Computed properties of TiMnIrCu (P42/mmc)

TiMnIrCu was built from TiMnIrCo (F-43m) by replacing Co by Ru, then rearranging the Ti and Mn atoms into a pattern of space group P42/mmc, then replacing Ru by Cu.

How was it computed?
r2SCAN: meta-GGA DFT (our DFT code), gave the structure
PBEsol: plane-wave DFT (our DFT code), relaxed for itself
PBEsol+SOC: plane-wave DFT (VASP), at the r2SCAN geometry

Computing times, on virtual CPUs of a shared Intel Xeon server
Method | k-points | One run
r2SCAN (our DFT code) | 10×10×7 | 3 min on 1 CPU
PBEsol (our DFT code) | 10×10×7 | 3.3 min on 1 CPU
PBEsol+SOC (VASP) | 10×10×7 | not given
r2SCAN+rVV10 (our DFT code) | 10×10×7 | 2.9 min on 1 CPU
PBEsol+DMFT (w2dynamics) | 10×10×6 | not given
One run is the wall time to compute the 8-atom cell from scratch, at fixed geometry with those k-points, plus any analysis of its bands, orbitals and charges, which differs between methods. DMFT's k-points and times are for primitive cells, which can have fewer atoms, and one run covers its bands and all the iterations of its loop.

The cell's proportions changed by 34% as it relaxed. r2SCAN tends to overstate a metal's moments. The formation energy's elemental references include antiferromagnetic fcc Mn. Bulk TiMnIrCu was computed with parallel spins. At its relaxed geometry under PBEsol, the lower of two antiparallel starts ends about 30 meV per magnetic atom higher, and no other order was tried. That test may not hold for r2SCAN, which finds much larger moments.

Where are the atoms?
The crystal is tetragonal (P42/mmc). Its primitive cell in fractional coordinates:
a, b, c = 3.892, 3.892, 7.26 Å; α, β, γ = 90°, 90°, 90°
Ti 0 0 0
Ti 0 0 0.5
Mn 0.5 0.5 0.5
Mn 0.5 0.5 0
Cu 0.5 0 0.75
Cu 0 0.5 0.25
Ir 0.5 0 0.25
Ir 0 0.5 0.75

What does the calculation predict?
Formation energy (eV/atom): PBEsol gives −0.335
Spin moment per atom (μB): PBEsol gives 0.64, PBEsol+SOC gives 0.70
Volume per atom (Å³): PBEsol gives 13.07
Bulk modulus (GPa): PBEsol gives 189

The hybrid HSE06 in our DFT code has no result, as its electronic state failed the program's own checks. The hybrid HSE03 in our DFT code has no result, as its electronic state failed the program's own checks. Dynamical mean-field theory (PBEsol+DMFT in w2dynamics; U = 9.4 eV and J = 0.98 eV on Cu d; U = 6 eV and J = 0.76 eV on Mn d; U = 3.7 eV and J = 0.57 eV on Ti d) describes the paramagnet at 600 K. Such results depend on U and J. The paramagnet is a bad metal, in which d electrons of Mn scatter too strongly to form quasiparticles, so it has no mass enhancement. It has unscreened d moments of up to 3.0 μB.

What is known of its stability?
At 0 K, PBEsol finds no imaginary vibration at the zone centre.